Crystal record: TaReMoP3 (Amm2)

TaReMoP3 was modelled from TaWMoP3 (Amm2; itself made from MoP by substitution) by replacing W by Re.

GPAW relaxed the cell in PBEsol, with GPAW's PBE PAW data sets, plane waves to 500 eV, Gaussian smearing of 0.1 eV. A copy was also relaxed with the machine-learned potential PET-OMat-S and rVV10 (VASP).

Computing times, on virtual CPUs of a shared server
Method | k-points | One run
PBEsol (GPAW) | 12×12×12 | 3.8 min on 8 CPUs
rVV10 (VASP) | 12×12×12 | not given
r2SCAN (VASP) | 12×12×12 | not given
PET-OMat-S | n/a | under 1 s on 1 CPU
One run is the wall time to compute the 6-atom cell from scratch, at fixed geometry with those k-points, plus any analysis of its bands, orbitals and charges, which differs between methods.

The density of states is a broadened average over interpolated bands, and can be 20% or more from the value at the Fermi level itself. The formation energy's elemental references include orthorhombic P.

The crystal is orthorhombic (Amm2). Its primitive cell in extended XYZ format, in Å:
6
Lattice="3.1851 0 0 0 3.2425 0 0 -1.6212 8.4106" pbc="T T T"
P 1.593 0 1.876
P 1.593 1.621 4.631
P 1.593 0 7.529
Mo 0 1.621 2.752
Ta 0 0 5.62
Re 0 0 0.021

Property | Method and value
Formation energy (eV/atom) | PBEsol gives −0.659, PET-OMat-S gives −0.591, rVV10 gives −0.464
Volume per atom (Å³) | PBEsol gives 14.48, PET-OMat-S gives 14.85, rVV10 gives 15.25
Bulk modulus (GPa) | PET-OMat-S gives 210
Density of states at E_F (states/eV per atom) | PBEsol gives 0.42, rVV10 gives 0.45

It has no band gap in PBEsol, and the states at the Fermi level are mainly Re d, Mo d and Ta d.

At 0 K, PET-OMat-S finds no imaginary vibration in a supercell of 24 atoms.